Computed properties of Zr2Pd2InBi (I-42d)

The starting structure is a calculated one from the Open Quantum Materials Database.

Method
We optimised the atoms and lattice with plane-wave r2SCAN in VASP, keeping the symmetry. For comparison we relaxed it with PBEsol (VASP), the machine-learned potential PET-OMAD-S and mBEEF (VASP).

Computing times, on virtual CPUs of a shared AMD EPYC server
Method | k-points | One run
r2SCAN (VASP) | 5×5×5 | not given
PBEsol (VASP) | 5×5×5 | not given
SCAN (GPAW) | 5×5×5 | 49 min on 8 CPUs
mBEEF (VASP) | 5×5×5 | not given
HSE06 (VASP) | 3×3×3 | not given
DD-r2SCANH (VASP) | 3×3×3 | not given
PET-OMAD-S | n/a | under 1 s on 1 CPU
PBEsol+DMFT (w2dynamics) | 6×6×6 | not given
One run is the wall time to compute the 12-atom cell from scratch, at fixed geometry with those k-points, plus any analysis of its bands, orbitals and charges, which differs between methods. One run of DD-r2SCANH (VASP) leaves out the run for its permittivity. DMFT's k-points and times are for primitive cells, which can have fewer atoms, and one run covers its bands and all the iterations of its loop.

Spin-orbit coupling is left out of the properties listed below, though the crystal holds Bi. mBEEF is a meta-GGA that was fitted to molecules, solids and adsorption together. mBEEF typically makes a semiconductor's gap 0.5 eV too narrow.

Structure
The crystal is tetragonal (I-42d). Its primitive cell in POSCAR format:
Zr2Pd2InBi
1.0
-3.2091 3.2091 6.4397
3.2091 -3.2091 6.4397
3.2091 3.2091 -6.4397
Zr Pd In Bi
4 4 2 2
Direct
0.9947 0.4947 0.5
0.5053 0.0053 0.5
0.7553 0.7553 0
0.2447 0.2447 0
0.6279 0.625 0.5029
0.375 0.8779 0.0029
0.1221 0.125 0.4971
0.875 0.3721 0.9971
0.75 0.25 0.5
0 0 0
0.25 0.75 0.5
0.5 0.5 0

Stability
At 0 K, PBEsol finds no imaginary vibration at the zone centre.

Properties
Property | r2SCAN | PBEsol | PET-OMAD-S | mBEEF
Band gap (eV) | 0.51 | 0.43 | n/a | 0.55
Formation energy (eV/atom) | −0.707 | −0.640 | −0.621 | −0.807
Volume per atom (Å³) | 22.11 | 21.56 | 21.52 | 21.69
Bulk modulus (GPa) | 118 | 122 | 112 | n/a
Harmonic-mean hole mass (m_e) | 0.56 | 0.63 | n/a | 0.57
Shear modulus (GPa) | 53 | 53 | 49 | n/a

In r2SCAN the gap is direct; the valence edge is mainly Zr d and Pd p; the conduction edge is mainly Pd d and Zr d. Dynamical mean-field theory (PBEsol+DMFT in w2dynamics; U = 5.1 eV and J = 0.7 eV on Pd d) describes the paramagnet at 600 K. Such results depend on U and J, and a gap is typically 0.6 eV off. The paramagnet is an insulator, whose states are 5% Pd d just below the gap and 13% just above. It has a gap of about 0.3 eV and no large unscreened d moment.